Relaxed structures: IrPd3Si4

A uniaxial stress strained IrPd3Si4 along [001]. Positive strain is tensile. Indices refer to the conventional cell of the ordered crystal (Pm). The atoms and the rest of the lattice relaxed, so that the only stress is the imposed one.

IrPd3Si4 (Pm), -1.5% uniaxial strain along [001], relaxed in PBE (VASP):
{"group": "Pm", "cell": {"a": 5.594, "b": 3.506, "c": 6.057, "beta": 90.29}, "sites": [["Ir", "1b", 0.9964, 0.5, 0.1907], ["Pd", "1a", 0.0027, 0, 0.8032], ["Pd", "1a", 0.5008, 0, 0.6963], ["Pd", "1b", 0.4948, 0.5, 0.3114], ["Si", "1a", 0.169, 0, 0.4184], ["Si", "1a", 0.692, 0, 0.0827], ["Si", "1b", 0.3176, 0.5, 0.9273], ["Si", "1b", 0.8267, 0.5, 0.57]]}

IrPd3Si4 (Pm), +1.5% uniaxial strain along [001], relaxed in PBE (VASP):
{"group": "Pm", "cell": {"a": 5.597, "b": 3.424, "c": 6.241, "beta": 90.28}, "sites": [["Ir", "1b", 0.9972, 0.5, 0.192], ["Pd", "1a", 0.002, 0, 0.8017], ["Pd", "1a", 0.4999, 0, 0.6966], ["Pd", "1b", 0.4956, 0.5, 0.3108], ["Si", "1a", 0.1706, 0, 0.4234], ["Si", "1a", 0.6925, 0, 0.0769], ["Si", "1b", 0.3177, 0.5, 0.9335], ["Si", "1b", 0.8245, 0.5, 0.565]]}

IrPd3Si4 (Pm), +3% uniaxial strain along [001], relaxed in PBE (VASP):
{"group": "Pm", "cell": {"a": 5.596, "b": 3.385, "c": 6.333, "beta": 90.26}, "sites": [["Ir", "1b", 0.9977, 0.5, 0.1928], ["Pd", "1a", 0.0017, 0, 0.8009], ["Pd", "1a", 0.4995, 0, 0.6965], ["Pd", "1b", 0.4961, 0.5, 0.3105], ["Si", "1a", 0.1714, 0, 0.4255], ["Si", "1a", 0.6928, 0, 0.0744], ["Si", "1b", 0.3176, 0.5, 0.9363], ["Si", "1b", 0.8233, 0.5, 0.5629]]}

IrPd3Si4 (Pm), +3% uniaxial strain along [001], other dimensions held, relaxed in PBE (VASP):
{"group": "Pm", "cell": {"a": 5.594, "b": 3.466, "c": 6.333, "beta": 90.29}, "sites": [["Ir", "1b", 0.9988, 0.5, 0.1936], ["Pd", "1a", 0.0002, 0, 0.8009], ["Pd", "1a", 0.498, 0, 0.6973], ["Pd", "1b", 0.4972, 0.5, 0.3093], ["Si", "1a", 0.1713, 0, 0.4222], ["Si", "1a", 0.6952, 0, 0.078], ["Si", "1b", 0.316, 0.5, 0.9334], ["Si", "1b", 0.8233, 0.5, 0.5653]]}
